Hexagonal Ca3IrAl3Si2 from first principles

The starting structure is a calculated one from the Alexandria database (agm002328503).

How was it computed?
The geometry is from r2SCAN (our DFT code, 500 eV cutoff) under symmetry constraints. Single-point runs followed with the hybrid HSE06 (our DFT code) and the hybrid HISS+SOC (our DFT code). Values from PBEsol (VASP) follow a separate relaxation.

Computing times, on virtual CPUs of a shared AMD EPYC server
Method | k-points | One run
r2SCAN (our DFT code) | 5×5×7 | 41 s on 1 CPU
r2SCAN (GPAW) | 5×5×7 | not given
PBEsol (VASP) | 5×5×7 | not given
rMS-RPBEl (VASP) | 5×5×7 | not given
r2SCAN+rVV10 (our DFT code) | 5×5×7 | 17 s on 1 CPU
HSE06 (our DFT code) | 5×5×7 | 57 s on 4 CPUs
HISS+SOC (our DFT code) | 5×5×7 | 2.9 min on 12 CPUs
One run is the wall time to compute the 9-atom cell from scratch, at fixed geometry with those k-points, plus any analysis of its bands, orbitals and charges, which differs between methods.

HSE06 tends to make a metal's bands too wide and its moments too large, so a GGA is often nearer to measurement. HISS+SOC tends to make a metal's bands too wide and its moments too large, so a GGA is often nearer to measurement. HISS is a doubly range-separated hybrid on PBE, with exact exchange only at middle range. The density of states is a broadened average over interpolated bands, and can be 20% or more from the value at the Fermi level itself.

What does the calculation predict?
Property | Method and value
Formation energy (eV/atom) | r2SCAN gives −0.612, PBEsol gives −0.575
Volume per atom (Å³) | r2SCAN gives 19.79, PBEsol gives 19.39
Bulk modulus (GPa) | PBEsol gives 81
Density of states at E_F (states/eV per atom) | r2SCAN gives 0.66, HSE06 gives 0.59, PBEsol gives 0.69, HISS+SOC gives 0.48
Highest phonon at Γ (cm⁻¹) | PBEsol gives 348

It has no band gap in r2SCAN. It has none in HSE06 or HISS+SOC either. With 7×7×9 k-points in place of 5×5×7, r2SCAN gives a density of states at E_F of 0.60 states/eV per atom.

What is known of its stability?
At 0 K, PBEsol finds no imaginary vibration at the zone centre.

Where are the atoms?
The crystal is hexagonal (P-62m). Its primitive cell in fractional coordinates:
a, b, c = 6.885, 6.885, 4.338 Å; α, β, γ = 90°, 90°, 120°
Al 0 0.231 0.5
Al 0.231 0 0.5
Al 0.769 0.769 0.5
Si 0.6667 0.3333 0.5
Si 0.3333 0.6667 0.5
Ca 0 0.577 0
Ca 0.577 0 0
Ca 0.423 0.423 0
Ir 0 0 0